Crystal record: Cs2RbPb3I9 (P-3m1)

Cs2RbPb3I9 was built from CsSnI3 (Pm-3m) by replacing 33.3% of the Cs by Rb in an ordered pattern, then replacing Sn by Pb.

We optimised the atoms and lattice with plane-wave PBE in our DFT code, keeping the symmetry. We then ran the hybrid HSE06@PBE (GPAW) on the result. For comparison we relaxed it with the machine-learned potential PET-OMAD-S.

Computing times, on virtual CPUs of a shared Intel Xeon (Granite Rapids) server
Method | k-points | One run
PBE (our DFT code) | 3×3×2 | 1.7 min on 2 CPUs
r2SCAN (our DFT code) | 3×3×2 | 82 s on 2 CPUs
HSE06@PBE (GPAW) | 2×2×1 | not given
PET-OMAD-S | n/a | under 1 s on 1 CPU
One run is the wall time to compute the 15-atom cell from scratch, at fixed geometry with those k-points, plus any analysis of its bands, orbitals and charges, which differs between methods.

A machine-learned potential finds that this structure, once disturbed, distorts and gains at least 20 meV per atom. Spin-orbit coupling is left out of the properties listed below, though the crystal holds I and Pb. The formation energy's elemental references include the I2 molecule.

The crystal is trigonal, P-3m1 (No. 164), with a = 9.037 Å, c = 11.063 Å. Its sites are Pb 2d (2/3, 1/3, 0.3331), 1a (0, 0, 0); I 3f (0, 1/2, 1/2), 6i (0.3314, 0.1657, 0.1686); Rb 1b (0, 0, 1/2); Cs 2d (1/3, 2/3, 0.1707). Pb has 6 I at 3.19 to 3.20 Å.

Property | Method and value
Band gap (eV) | PBE gives 1.48, HSE06@PBE gives 1.87
Formation energy (eV/atom) | PBE gives −1.118, PET-OMAD-S gives −1.102
Volume per atom (Å³) | PBE gives 52.16, PET-OMAD-S gives 48.85
Harmonic-mean electron mass (m_e) | PBE gives 0.179
Harmonic-mean hole mass (m_e) | PBE gives 0.15
Highest TO phonon at Γ (cm⁻¹) | PBE gives 119, PET-OMAD-S gives 125

In PBE the gap is direct; the valence edge is mainly I p and Pb s; the conduction edge is mainly Pb p. Local-orbital LDA in the program CP2K disagrees on the band gap, giving 0.92 eV.

At 0 K, PBE finds it unstable, with imaginary vibration at the zone centre (down to 27i cm⁻¹).